Computed properties of Au2ZnSnTe4 (I-42m)

This crystal was derived from Cu2ZnSnSe4 (I-42m) by replacing Se by Te, then replacing Cu by Au.

Structure relaxed by PBEsol in the program Quantum ESPRESSO. Also run on that structure: r2SCAN (VASP). Relaxed separately: the machine-learned potential PET-MAD-S 1.6.

Computing times, on virtual CPUs of a shared Intel Xeon (Granite Rapids) server
Method | k-points | One run
PBEsol (Quantum ESPRESSO) | 7×7×7 | 3.6 min on 8 CPUs
r2SCAN (VASP) | 7×7×7 | not given
HSE06 (our DFT code) | 4×4×4 | not given
PET-MAD-S 1.6 | n/a | under 1 s on 1 CPU
One run is the wall time to compute the 8-atom cell from scratch, at fixed geometry with those k-points, plus any analysis of its bands, orbitals and charges, which differs between methods.

The density of states is a broadened average over interpolated bands, and can be 20% or more from the value at the Fermi level itself.

Property | Method and value
Formation energy (eV/atom) | PBEsol gives −0.089, PET-MAD-S 1.6 gives −0.204
Volume per atom (Å³) | PBEsol gives 31.11, PET-MAD-S 1.6 gives 31.58
Bulk modulus (GPa) | PET-MAD-S 1.6 gives 47
Density of states at E_F (states/eV per atom) | PBEsol gives 0.21, r2SCAN gives 0.13
Shear modulus (GPa) | PET-MAD-S 1.6 gives 12
Debye temperature from elasticity (K) | PET-MAD-S 1.6 gives 139
Highest phonon at Γ (cm⁻¹) | PET-MAD-S 1.6 gives 184

It has no band gap in PBEsol, and the states at the Fermi level are mainly Te p.

At 0 K, local-orbital revPBE+D3(BJ) in the program CP2K finds no imaginary vibration at the zone centre.

The crystal is tetragonal, I-42m (No. 121), with a = 6.285 Å, c = 12.603 Å. Its sites are Au 4d (0, 1/2, 1/4); Zn 2a (0, 0, 0); Te 8i (0.263, 0.263, 0.3715); Sn 2b (0, 0, 1/2).